Monoclinic Na2BaSrB2O6 from first principles

This crystal was derived from NaBaBO3 (C2/m) by replacing 50% of the Ba by Sr in an ordered pattern, then rearranging the Sr and Ba atoms into a pattern of space group C2/m.

The geometry is from r2SCAN (VASP, 520 eV cutoff) under symmetry constraints. Single-point runs followed with the hybrid HSE06 (Quantum ESPRESSO). Values from PBEsol (Quantum ESPRESSO) and the machine-learned potential SevenNet-l3i5 follow a separate relaxation.

Computing times, on virtual CPUs of a shared Intel Xeon server
Method | k-points | One run
r2SCAN (VASP) | 4×4×4 | not given
r2SCAN (GPAW) | 4×4×4 | not given
PBEsol (Quantum ESPRESSO) | 4×4×4 | 3.7 min on 8 CPUs
SCAN+rVV10 (VASP) | 4×4×4 | not given
PBE0-1/3 (VASP) | 2×2×2 | not given
HSE06 (Quantum ESPRESSO) | 2×2×2 | 19 min on 16 CPUs
SevenNet-l3i5 | n/a | 1.6 s on 1 CPU
One run is the wall time to compute the 24-atom cell from scratch, at fixed geometry with those k-points, plus any analysis of its bands, orbitals and charges, which differs between methods.

Monoclinic, C2/m (No. 12), with a = 13.944 Å, b = 5.476 Å, c = 9.377 Å, β = 120.7°
B 4i (0.3714, 0, 0.544), 4i (0.8786, 0, 0.037)
O 4i (0.5900, 0, 0.288), 4i (0.0766, 0, 0.792), 8j (0.1463, 0.216, 0.051), 8j (0.1493, 0.282, 0.542)
Na 2c (0, 0, 1/2), 2b (0, 1/2, 0), 4i (0.2525, 0, 0.747)
Sr 4i (0.1326, 0, 0.302)
Ba 4i (0.3712, 0, 0.203)

Band gap (eV): r2SCAN gives 4.46, HSE06 gives 5.45, PBEsol gives 3.78
Formation energy (eV/atom): r2SCAN gives −2.783, PBEsol gives −2.590, SevenNet-l3i5 gives −2.528
Volume per atom (Å³): r2SCAN gives 12.83, PBEsol gives 12.79, SevenNet-l3i5 gives 13.40
Bulk modulus (GPa): SevenNet-l3i5 gives 66
Harmonic-mean electron mass (m_e): r2SCAN gives 0.552

In r2SCAN the gap is direct in this ordered cell; the valence edge is mainly O p. PBE0-1/3 typically makes a semiconductor's gap 1.1 eV too wide. The hybrid PBE0-1/3 in the program VASP disagrees on the band gap, giving 7.08 eV.

At 0 K, SevenNet-l3i5 finds no imaginary vibration in a supercell of 48 atoms.